Computed properties of ScB7N8 (Amm2)

ScB7N8 was modelled from AlB7N8 (Amm2; itself made from BN by substitution) by replacing Al by Sc.

How was it computed?
rev-vdW-DF2: plane-wave DFT (VASP), gave the structure

Computing times, on virtual CPUs of a shared server
Method | k-points | One run
rev-vdW-DF2 (VASP) | 12×4×4 | 4.9 min on 1 CPU
One run is the wall time to compute the 16-atom cell from scratch, at fixed geometry with those k-points, plus any analysis of its bands, orbitals and charges, which differs between methods.

A machine-learned potential finds that this structure, once disturbed, distorts and gains at least 232 meV per atom. In rev-vdW-DF2, the conduction edge lies off the points of symmetry and was only roughly located, which at times puts the electron mass 10% or more off.

Where are the atoms?
data_ScB7N8
_symmetry_space_group_name_H-M 'Amm2'
_symmetry_Int_Tables_number 38
_cell_length_a 2.578
_cell_length_b 12.023
_cell_length_c 9.391
_cell_angle_alpha 90
_cell_angle_beta 90
_cell_angle_gamma 90
loop_
_atom_site_label
_atom_site_fract_x
_atom_site_fract_y
_atom_site_fract_z
B1 0 0 0.9604
B2 0.5 0.2425 0.09
B3 0.5 0 0.7418
B4 0 0.247 0.3433
B5 0 0 0.522
N1 0.5 0 0.027
N2 0.5 0.2504 0.4253
N3 0 0 0.8103
N4 0 0.2385 0.1753
N5 0.5 0 0.5935
N6 0 0 0.3757
Sc1 0.5 0 0.2349

Sc has 3 N at 1.85 to 1.95 Å; B has 3 N at 1.37 to 1.58 Å.

What does the calculation predict?
Property | rev-vdW-DF2
Band gap (eV) | 1.69
Formation energy (eV/atom) | −1.042
Volume per atom (Å³) | 9.10
Harmonic-mean electron mass (m_e) | 1.334
Harmonic-mean hole mass (m_e) | 4.91

In rev-vdW-DF2 the gap is indirect; the valence edge is mainly N p and Sc d; the conduction edge is mainly Sc d and B p. The tight-binding model GFN1-xTB has no result, as it relaxes the crystal to another structure.